Relaxed structures: CoAs2O6

Films of CoAs2O6 with (10-11) faces were cut to different thicknesses. Each has the bulk's composition, and bare surfaces. The in-plane lattice was held at the bulk's, and all atoms relaxed.

The (10-11) surface of CoAs2O6 (P-31m), 6.1 Å film, spin-polarized, not the ground state, relaxed in HSE06:
18
Lattice="6.5719 0.0299 0 -1.7529 4.4387 0 0 0 18.2724" pbc="T T F"
O 6.003 0.83 6.58
O 1.439 2.471 6.659
O 4.54 2.727 7.238
As -0.131 2.402 7.264
Co 2.898 1.368 7.565
O -0.236 4.125 7.789
As 4.496 4.322 8.067
O 2.724 4.378 8.501
O -0.051 1.571 8.809
O 2.571 1.99 9.463
O 4.615 3.652 9.772
As 2.843 3.708 10.206
O 1.003 3.874 10.483
Co -0.378 2.192 10.708
O 4.552 0.864 11.034
As 2.652 1.158 11.009
O 1.082 1.09 11.613
O 3.089 2.761 11.693

The (10-11) surface of CoAs2O6 (P-31m), 6.1 Å film, spin-polarized, not the ground state, relaxed in PBEsol:
18
Lattice="6.5318 0 0 -1.7625 4.463 0 0 0 18.2724" pbc="T T F"
O 6.025 0.789 6.533
O 1.594 2.396 6.7
As -0.044 2.395 7.248
O 4.485 2.678 7.244
Co 2.938 1.355 7.63
O -0.171 4.136 7.773
As 4.466 4.288 8.05
O 2.667 4.409 8.483
O -0.022 1.563 8.817
O 2.51 1.999 9.455
O 4.59 3.616 9.79
As 2.791 3.737 10.223
O 0.897 3.889 10.5
Co -0.449 2.207 10.643
O 4.535 0.884 11.029
As 2.533 1.168 11.024
O 0.894 1.166 11.573
O 2.995 2.774 11.739

The (10-11) surface of CoAs2O6 (P-31m), 6.1 Å film, spin-polarized, not the ground state, relaxed in r2SCAN:
18
Lattice="6.554 0.0151 0 -1.7582 4.452 0 0 0 18.2724" pbc="T T F"
O 6.017 0.813 6.561
O 1.511 2.449 6.682
O 4.521 2.709 7.242
As -0.079 2.403 7.261
Co 2.943 1.343 7.595
O -0.202 4.131 7.789
As 4.486 4.309 8.058
O 2.7 4.394 8.492
O -0.035 1.569 8.814
O 2.54 1.993 9.458
O 4.601 3.635 9.781
As 2.816 3.721 10.215
O 0.949 3.884 10.484
Co -0.438 2.219 10.678
O 4.538 0.869 11.031
As 2.584 1.16 11.012
O 0.994 1.113 11.59
O 3.042 2.764 11.711

The (10-11) surface of CoAs2O6 (P-31m), 9.1 Å film, spin-polarized, not the ground state, relaxed in HSE06:
27
Lattice="6.5719 0.0299 0 -1.7529 4.4387 0 0 0 21.3037" pbc="T T F"
O 5.979 0.819 6.541
O 1.424 2.439 6.687
O 4.506 2.704 7.215
As -0.161 2.382 7.252
Co 2.869 1.343 7.626
O -0.276 4.106 7.772
As 4.46 4.306 8.021
O 2.676 4.326 8.424
O -0.109 1.548 8.794
O 2.533 1.943 9.579
O 4.549 3.631 9.728
As 2.771 3.668 10.12
O 0.974 3.893 10.394
Co -0.511 2.364 10.652
O 4.576 0.864 10.91
As 2.78 1.089 11.183
O 1.001 1.126 11.576
O 3.017 2.814 11.725
O -0.913 3.18 12.509
O 2.875 0.431 12.88
As 1.091 0.452 13.283
O 5.827 0.652 13.531
Co 2.682 3.415 13.678
O 1.045 2.054 14.089
As -0.861 2.346 14.052
O 4.127 2.318 14.616
O -0.428 3.939 14.763

The (10-11) surface of CoAs2O6 (P-31m), 9.1 Å film, spin-polarized, not the ground state, relaxed in PBEsol:
27
Lattice="6.5318 0 0 -1.7625 4.463 0 0 0 21.3037" pbc="T T F"
O 6.041 0.806 6.516
O 1.605 2.39 6.751
O 4.498 2.681 7.229
As -0.043 2.399 7.267
Co 2.944 1.344 7.676
O -0.172 4.145 7.766
As 4.474 4.298 8.017
O 2.662 4.371 8.41
O -0.053 1.567 8.834
O 2.523 1.933 9.554
O 4.564 3.617 9.75
As 2.754 3.677 10.12
O 0.924 3.882 10.38
Co -0.518 2.375 10.652
O 4.571 0.867 10.924
As 2.741 1.073 11.184
O 0.932 1.133 11.554
O 2.973 2.816 11.75
O -0.983 3.182 12.469
O 2.834 0.379 12.894
As 1.021 0.452 13.287
O 5.667 0.605 13.538
Co 2.551 3.405 13.627
As 5.539 2.351 14.037
O 0.997 2.069 14.075
O 3.89 2.359 14.553
O -0.546 3.944 14.788

The (10-11) surface of CoAs2O6 (P-31m), 9.1 Å film, spin-polarized, not the ground state, relaxed in r2SCAN:
27
Lattice="6.554 0.0151 0 -1.7582 4.452 0 0 0 21.3037" pbc="T T F"
O 6.01 0.814 6.53
O 1.508 2.427 6.716
O 4.505 2.697 7.222
As -0.095 2.393 7.259
Co 2.924 1.332 7.646
O -0.226 4.124 7.773
As 4.468 4.304 8.017
O 2.67 4.349 8.418
O -0.078 1.558 8.81
O 2.529 1.94 9.567
O 4.555 3.628 9.739
As 2.763 3.673 10.121
O 0.951 3.891 10.385
Co -0.515 2.37 10.652
O 4.574 0.864 10.919
As 2.762 1.082 11.182
O 0.97 1.127 11.565
O 2.996 2.815 11.736
O -0.951 3.182 12.493
O 2.855 0.406 12.886
As 1.057 0.451 13.286
O 5.75 0.631 13.531
Co 2.601 3.423 13.657
As 5.62 2.362 14.045
O 1.02 2.058 14.082
O 4.017 2.328 14.587
O -0.485 3.941 14.774

The (10-11) surface of CoAs2O6 (P-31m), 12.1 Å film, spin-polarized, not the ground state, relaxed in HSE06:
36
Lattice="6.5719 0.0299 0 -1.7529 4.4387 0 0 0 24.335" pbc="T T F"
O 5.945 0.809 6.536
O 1.383 2.433 6.676
As -0.199 2.372 7.249
O 4.472 2.696 7.207
Co 2.831 1.338 7.599
O -0.311 4.097 7.767
As 4.427 4.298 8.016
O 2.642 4.314 8.411
O -0.148 1.539 8.792
O 2.498 1.932 9.547
O 4.509 3.614 9.725
As 2.729 3.654 10.103
O 0.933 3.875 10.371
Co -0.559 2.349 10.678
O 4.53 0.854 10.89
As 2.737 1.082 11.142
O 0.95 1.067 11.5
O 2.957 2.8 11.708
O -0.948 3.125 12.627
O 2.813 0.419 12.835
As 1.025 0.404 13.193
O 5.804 0.662 13.445
Co 2.569 3.576 13.657
O 1.077 2.05 13.964
As -0.72 2.271 14.232
O 4.072 2.34 14.61
O -0.488 3.993 14.788
O 2.157 4.386 15.543
O -0.633 1.61 15.924
As 4.155 1.656 16.319
O 2.321 1.827 16.568
Co 0.932 0.148 16.736
O 4.11 3.259 17.128
As 2.209 3.553 17.086
O 0.627 3.492 17.659
O 4.39 0.706 17.799

The (10-11) surface of CoAs2O6 (P-31m), 12.1 Å film, spin-polarized, not the ground state, relaxed in PBEsol:
36
Lattice="6.5318 0 0 -1.7625 4.463 0 0 0 24.335" pbc="T T F"
O 6.039 0.808 6.517
O 1.598 2.397 6.743
O 4.498 2.685 7.229
As -0.047 2.402 7.268
Co 2.94 1.351 7.663
O -0.174 4.149 7.766
As 4.474 4.303 8.021
O 2.663 4.372 8.408
O -0.054 1.571 8.835
O 2.524 1.942 9.536
O 4.558 3.615 9.759
As 2.749 3.681 10.118
O 0.922 3.884 10.367
Co -0.528 2.373 10.675
O 4.564 0.878 10.909
As 2.741 1.087 11.154
O 0.922 1.084 11.481
O 2.942 2.821 11.755
O -0.972 3.116 12.58
O 2.811 0.391 12.854
As 0.991 0.387 13.181
O 5.701 0.596 13.426
Co 2.498 3.564 13.66
O 1.048 2.053 13.968
As -0.778 2.256 14.217
O 3.944 2.323 14.576
O -0.554 3.995 14.799
O 2.025 4.366 15.5
O 5.839 1.565 15.927
As 4.028 1.634 16.314
O 2.144 1.788 16.569
Co 0.792 0.123 16.672
O 4.004 3.252 17.106
As 2.018 3.535 17.067
O 0.372 3.54 17.592
O 4.225 0.666 17.818

The (10-11) surface of CoAs2O6 (P-31m), 12.1 Å film, spin-polarized, not the ground state, relaxed in r2SCAN:
36
Lattice="6.554 0.0151 0 -1.7582 4.452 0 0 0 24.335" pbc="T T F"
O 5.994 0.81 6.529
O 1.487 2.426 6.709
O 4.489 2.695 7.218
As -0.115 2.389 7.259
Co 2.906 1.331 7.626
O -0.243 4.121 7.771
As 4.452 4.302 8.017
O 2.655 4.344 8.409
O -0.098 1.555 8.811
O 2.511 1.937 9.542
O 4.532 3.618 9.741
As 2.739 3.667 10.11
O 0.929 3.882 10.367
Co -0.544 2.361 10.677
O 4.546 0.863 10.901
As 2.74 1.084 11.147
O 0.938 1.073 11.491
O 2.953 2.81 11.729
O -0.962 3.123 12.606
O 2.811 0.408 12.844
As 1.009 0.396 13.188
O 5.757 0.633 13.434
Co 2.535 3.571 13.658
O 1.062 2.051 13.968
As -0.749 2.266 14.225
O 4.012 2.33 14.594
O -0.52 3.995 14.793
O 2.089 4.377 15.525
O 5.89 1.603 15.926
As 4.092 1.645 16.318
O 2.234 1.812 16.564
Co 0.843 0.15 16.709
O 4.056 3.253 17.117
As 2.106 3.543 17.076
O 0.504 3.506 17.626
O 4.309 0.685 17.806
